Relaxed structures: NbB

A uniaxial stress strained NbB along [010]. Positive strain is tensile. The atoms and the rest of the lattice relaxed, so that the only stress is the imposed one.

NbB (Cmcm), relaxed in PBE (CP2K):
{"group": "Cmcm", "cell": {"a": 3.313, "b": 8.793, "c": 3.177}, "sites": [["B", "4c", 0, 0.4424, 0.75], ["Nb", "4c", 0, 0.1452, 0.75]]}

NbB (Cmcm), -1% uniaxial strain along [010], relaxed in PBEsol (our DFT code):
{"group": "Cmcm", "cell": {"a": 3.285, "b": 8.603, "c": 3.157}, "sites": [["B", "4c", 0, 0.4407, 0.75], ["Nb", "4c", 0, 0.1455, 0.75]]}

NbB (Cmcm), -0.5% uniaxial strain along [010], relaxed in PBEsol (our DFT code):
{"group": "Cmcm", "cell": {"a": 3.281, "b": 8.647, "c": 3.155}, "sites": [["B", "4c", 0, 0.441, 0.75], ["Nb", "4c", 0, 0.1454, 0.75]]}

NbB (Cmcm), +0.5% uniaxial strain along [010], relaxed in PBEsol (our DFT code):
{"group": "Cmcm", "cell": {"a": 3.273, "b": 8.734, "c": 3.15}, "sites": [["B", "4c", 0, 0.4417, 0.75], ["Nb", "4c", 0, 0.1453, 0.75]]}

NbB (Cmcm), +1% uniaxial strain along [010], relaxed in PBEsol (our DFT code):
{"group": "Cmcm", "cell": {"a": 3.269, "b": 8.777, "c": 3.148}, "sites": [["B", "4c", 0, 0.4421, 0.75], ["Nb", "4c", 0, 0.1453, 0.75]]}

NbB (Cmcm), +1% uniaxial strain along [010], relaxed in r2SCAN (our DFT code):
{"group": "Cmcm", "cell": {"a": 3.29, "b": 8.833, "c": 3.162}, "sites": [["B", "4c", 0, 0.4425, 0.75], ["Nb", "4c", 0, 0.1451, 0.75]]}

NbB (Cmcm), +1% uniaxial strain along [010], relaxed in PBE (CP2K):
{"group": "Cmcm", "cell": {"a": 3.305, "b": 8.881, "c": 3.172}, "sites": [["B", "4c", 0, 0.4432, 0.75], ["Nb", "4c", 0, 0.145, 0.75]]}

NbB (Cmcm), +1% uniaxial strain along [010], other dimensions held, relaxed in PBEsol (our DFT code):
{"group": "Cmcm", "cell": {"a": 3.277, "b": 8.777, "c": 3.152}, "sites": [["B", "4c", 0, 0.442, 0.75], ["Nb", "4c", 0, 0.1452, 0.75]]}
